Tetragonal CaScTiPt2 from first principles

The starting structure is a calculated one from the Alexandria database (agm005017406).

r2SCAN: meta-GGA DFT (our DFT code), gave the structure
HSE06: hybrid DFT (our DFT code), relaxed for itself

Computing times, on virtual CPUs of a shared Intel Xeon server
Method | k-points | One run
r2SCAN (our DFT code) | 9×9×9 | 2.5 min on 1 CPU
SCAN+rVV10 (VASP) | 9×9×9 | not given
r2SCAN+SOC (our DFT code) | 9×9×9 | 74 s on 12 CPUs
HSE06 (our DFT code) | 7×7×7 | 2.3 min on 4 CPUs
PBEsol+DMFT (w2dynamics) | 10×10×10 | not given
One run is the wall time to compute the 5-atom cell from scratch, at fixed geometry with those k-points, plus any analysis of its bands, orbitals and charges, which differs between methods. DMFT's k-points and times are for primitive cells, which can have fewer atoms, and one run covers its bands and all the iterations of its loop.

The plasma energy is the unscreened one, from the bands' slopes on the Fermi surface, which was sampled on a fine grid of its own, and not on the k-mesh. It is not the plasmon's energy, which is shifted by transitions between bands. Among metals that have been measured, Drude fits to optical data mostly come within 10% of such values for simple and noble metals. They are up to about 40% lower for transition metals and their compounds, and lower still for strongly correlated ones. The mean over directions is a root mean square. Spin-orbit coupling can matter with Pt: in tests on metals with 5d elements, it lowered the plasma energy by 5% typically and 17% at most. The resistivity is only the part that phonons cause in a perfect, ordered crystal, by the Boltzmann equation with harmonic phonons and no thermal expansion. In tests, half of 74 compounds measured 1.1 to 2 times r2SCAN's value, or 1.2 to 2.1 times PBEsol's, in part from their defects. A quarter measured more, carbides often several times as much, and a few about a third less than was computed. Spin-orbit coupling is left out, and can matter with Pt: in tests with Ta, W, Re, Ir and Pt, leaving it out put the resistivity 4 to 36% low. The mean over directions is the inverse of the mean conductivity, and is near a polycrystal's value. HSE06 tends to make a metal's bands too wide and its moments too large, so a GGA is often nearer to measurement.

Formation energy (eV/atom): r2SCAN gives −0.971, HSE06 gives −0.959
Volume per atom (Å³): r2SCAN gives 21.20, HSE06 gives 21.22
Resistivity from phonons at 300 K (mean over directions), in μΩ cm: r2SCAN gives 47.8
Drude plasma energy (mean over directions), in eV: r2SCAN gives 2.97

It has no band gap in r2SCAN. It has none in HSE06 either. Dynamical mean-field theory (PBEsol+DMFT in w2dynamics; U = 3.7 eV and J = 0.57 eV on Ti d) describes the paramagnet at 600 K. Such results depend on U and J. The paramagnet is a Fermi liquid. It has a mass enhancement of 1.1 and no large unscreened d moment.

At 0 K, r2SCAN finds no imaginary vibration in a supercell of 135 atoms.

The crystal is tetragonal (I-4m2). Its primitive cell in extended XYZ format, in Å:
5
Lattice="0 -4.4058 0 -4.4058 0 0 2.2029 -2.2029 -5.4607" pbc="T T T"
Ca 0 0 0
Sc 0 -2.203 -2.73
Ti -2.203 -4.406 -2.73
Pt -2.203 -2.203 -1.312
Pt 0 -4.406 -4.149